Relaxed structures: Ti2SiGe

Films of Ti2SiGe with (100) faces were cut to different thicknesses. Each has the bulk's composition, and bare surfaces. Indices refer to the conventional cell of the ordered crystal (Pmn21). The in-plane lattice was held at the bulk's, and all atoms relaxed.

Ti2SiGe (Pmn21), relaxed in PBEsol (GPAW):
{"group": "Pmn2_1", "cell": {"a": 3.673, "b": 6.542, "c": 5.025}, "sites": [["Ge", "2a", 0, 0.203, 0.8471], ["Si", "2a", 0, 0.7028, 0.6548], ["Ti", "2a", 0, 0.0765, 0.3675], ["Ti", "2a", 0, 0.5704, 0.1306]]}

Ti2SiGe (Pmn21), relaxed in BLYP (SIESTA):
{"group": "Pmn2_1", "cell": {"a": 3.747, "b": 6.8, "c": 5.157}, "sites": [["Ge", "2a", 0, 0.2004, 0.8454], ["Si", "2a", 0, 0.6994, 0.6581], ["Ti", "2a", 0, 0.0782, 0.3663], ["Ti", "2a", 0, 0.5693, 0.1302]]}

The (100) surface of Ti2SiGe (Pmn21), 3.7 Å film, relaxed in r2SCAN (VASP):
8
Lattice="5.0534 0 0 0 6.6111 0 0 0 14.8331" pbc="T T F"
Ge 3.037 0.227 6.233
Si 4.544 3.538 6.405
Ti 0.599 1.201 6.732
Ti 1.927 4.453 6.744
Ti 3.126 2.104 8.101
Ti 4.454 5.464 8.09
Si 2.017 6.378 8.428
Ge 0.51 3.078 8.601

The (100) surface of Ti2SiGe (Pmn21), 3.7 Å film, relaxed in PBEsol (GPAW):
8
Lattice="5.025 0 0 0 6.5424 0 0 0 14.8331" pbc="T T F"
Ge 3.032 0.23 6.233
Si 4.507 3.51 6.404
Ti 0.597 1.18 6.734
Ti 1.914 4.394 6.736
Ti 3.11 2.092 8.1
Ti 4.427 5.419 8.097
Si 1.994 6.304 8.429
Ge 0.519 3.041 8.6

The (100) surface of Ti2SiGe (Pmn21), 3.7 Å film, relaxed in BLYP (SIESTA):
8
Lattice="5.1569 0 0 0 6.7997 0 0 0 14.8331" pbc="T T F"
Ge 3.084 0.235 6.17
Si 4.647 3.648 6.365
Ti 0.604 1.245 6.768
Ti 1.979 4.578 6.764
Ti 3.183 2.155 8.065
Ti 4.557 5.621 8.069
Si 2.069 6.552 8.468
Ge 0.505 3.165 8.663

The (100) surface of Ti2SiGe (Pmn21), 5.5 Å film, relaxed in r2SCAN (VASP):
12
Lattice="5.0534 0 0 0 6.6111 0 0 0 16.6663" pbc="T T F"
Ge 3.051 0.289 6.314
Si 4.516 3.589 6.367
Ti 0.49 1.153 6.68
Ti 2.011 4.49 6.673
Ti 3.21 2.129 8.333
Ge 0.767 3.041 8.333
Ti 4.416 5.44 8.333
Si 1.791 6.355 8.333
Ti 0.49 1.153 9.986
Ti 2.011 4.49 9.993
Si 4.516 3.589 10.299
Ge 3.051 0.289 10.352

The (100) surface of Ti2SiGe (Pmn21), 5.5 Å film, relaxed in PBEsol (GPAW):
12
Lattice="5.025 0 0 0 6.5424 0 0 0 16.6663" pbc="T T F"
Ge 3.092 0.291 6.313
Si 4.432 3.558 6.37
Ti 0.543 1.13 6.677
Ti 1.946 4.434 6.665
Ti 3.161 2.126 8.333
Ge 0.729 2.999 8.333
Ti 4.418 5.405 8.333
Si 1.814 6.278 8.333
Ti 0.543 1.13 9.99
Ti 1.946 4.434 10.002
Si 4.432 3.558 10.296
Ge 3.092 0.291 10.353

The (100) surface of Ti2SiGe (Pmn21), 5.5 Å film, relaxed in BLYP (SIESTA):
12
Lattice="5.1569 0 0 0 6.7997 0 0 0 16.6663" pbc="T T F"
Ge 3.06 0.303 6.244
Si 4.654 3.698 6.312
Ti 0.431 1.191 6.681
Ti 2.109 4.63 6.665
Ti 3.329 2.168 8.333
Ge 0.852 3.121 8.333
Ti 4.476 5.575 8.333
Si 1.776 6.53 8.333
Ti 0.431 1.191 9.985
Ti 2.109 4.63 10.001
Ge 3.06 0.303 10.423
Si 4.654 3.698 10.354

The (100) surface of Ti2SiGe (Pmn21), 7.3 Å film, relaxed in r2SCAN (VASP):
16
Lattice="5.0534 0 0 0 6.6111 0 0 0 18.4994" pbc="T T F"
Ge 3.024 0.256 6.33
Si 4.556 3.545 6.389
Ti 0.504 1.125 6.692
Ti 2.01 4.43 6.691
Ti 3.196 2.127 8.245
Ti 4.402 5.4 8.248
Si 1.749 6.299 8.345
Ge 0.773 2.995 8.392
Ge 3.299 0.31 10.107
Si 4.276 3.617 10.155
Ti 0.669 1.178 10.254
Ti 1.875 4.517 10.251
Ti 3.031 2.181 11.807
Ti 4.537 5.487 11.808
Si 2.029 6.372 12.11
Ge 0.497 3.05 12.169

The (100) surface of Ti2SiGe (Pmn21), 7.3 Å film, relaxed in PBEsol (GPAW):
16
Lattice="5.025 0 0 0 6.5424 0 0 0 18.4994" pbc="T T F"
Ge 3.031 0.257 6.329
Si 4.505 3.513 6.391
Ti 0.522 1.109 6.688
Ti 1.976 4.378 6.682
Ti 3.181 2.111 8.249
Ti 4.374 5.351 8.251
Si 1.739 6.229 8.344
Ge 0.772 2.959 8.391
Ge 3.285 0.312 10.108
Si 4.252 3.585 10.155
Ti 1.861 4.462 10.248
Ti 0.668 1.16 10.251
Ti 3.035 2.162 11.812
Ti 4.488 5.436 11.817
Si 1.992 6.3 12.108
Ge 0.518 3.014 12.17

The (100) surface of Ti2SiGe (Pmn21), 7.3 Å film, relaxed in BLYP (SIESTA):
16
Lattice="5.1569 0 0 0 6.7997 0 0 0 18.4994" pbc="T T F"
Ge 3.054 0.268 6.249
Si 4.679 3.649 6.316
Ti 0.481 1.159 6.677
Ti 2.083 4.56 6.676
Ti 3.282 2.185 8.207
Ti 4.477 5.542 8.216
Si 1.751 6.464 8.33
Ge 0.82 3.068 8.387
Ge 3.399 0.332 10.113
Si 4.33 3.736 10.169
Ti 0.704 1.215 10.292
Ti 1.899 4.658 10.284
Ti 3.059 2.241 11.822
Ti 4.661 5.64 11.823
Si 2.1 6.551 12.183
Ge 0.476 3.132 12.25

The (100) surface of Ti2SiGe (Pmn21), 9.2 Å film, relaxed in r2SCAN (VASP):
20
Lattice="5.0534 0 0 0 6.6111 0 0 0 20.3325" pbc="T T F"
Ge 3.06 0.281 6.322
Si 4.523 3.577 6.391
Ti 0.53 1.159 6.688
Ti 1.986 4.464 6.69
Ti 3.179 2.141 8.262
Ti 4.424 5.437 8.271
Si 1.775 6.329 8.331
Ge 0.755 3.018 8.383
Ge 3.296 0.32 10.166
Ti 0.67 1.147 10.166
Si 4.247 3.638 10.166
Ti 1.857 4.538 10.166
Ge 0.755 3.018 11.949
Si 1.775 6.329 12.002
Ti 3.179 2.141 12.071
Ti 4.424 5.437 12.062
Ti 0.53 1.159 13.644
Ti 1.986 4.464 13.643
Si 4.523 3.577 13.942
Ge 3.06 0.281 14.011

The (100) surface of Ti2SiGe (Pmn21), 9.2 Å film, relaxed in PBEsol (GPAW):
20
Lattice="5.025 0 0 0 6.5424 0 0 0 20.3325" pbc="T T F"
Ge 3.082 0.28 6.32
Si 4.459 3.542 6.392
Ti 0.562 1.142 6.678
Ti 1.939 4.409 6.678
Ti 3.154 2.127 8.262
Ti 4.404 5.39 8.268
Si 1.777 6.257 8.329
Ge 0.741 2.98 8.382
Ge 3.301 0.324 10.166
Ti 0.682 1.133 10.166
Si 4.201 3.608 10.166
Ti 1.831 4.485 10.166
Ge 0.741 2.98 11.951
Si 1.777 6.257 12.003
Ti 3.154 2.127 12.07
Ti 4.404 5.39 12.064
Ti 0.562 1.142 13.654
Ti 1.939 4.409 13.655
Si 4.459 3.542 13.941
Ge 3.082 0.28 14.013

The (100) surface of Ti2SiGe (Pmn21), 9.2 Å film, relaxed in BLYP (SIESTA):
20
Lattice="5.1569 0 0 0 6.7997 0 0 0 20.3325" pbc="T T F"
Ge 3.093 0.299 6.219
Si 4.646 3.687 6.299
Ti 0.502 1.202 6.647
Ti 2.062 4.6 6.648
Ti 3.271 2.192 8.214
Ti 4.496 5.577 8.229
Si 1.77 6.497 8.287
Ge 0.81 3.092 8.353
Ge 3.372 0.341 10.166
Ti 0.687 1.17 10.166
Si 4.313 3.754 10.166
Ti 1.894 4.679 10.166
Ge 0.81 3.092 11.98
Si 1.77 6.497 12.045
Ti 3.271 2.192 12.119
Ti 4.496 5.577 12.104
Ti 0.502 1.202 13.686
Ti 2.062 4.6 13.684
Si 4.646 3.687 14.034
Ge 3.093 0.299 14.113
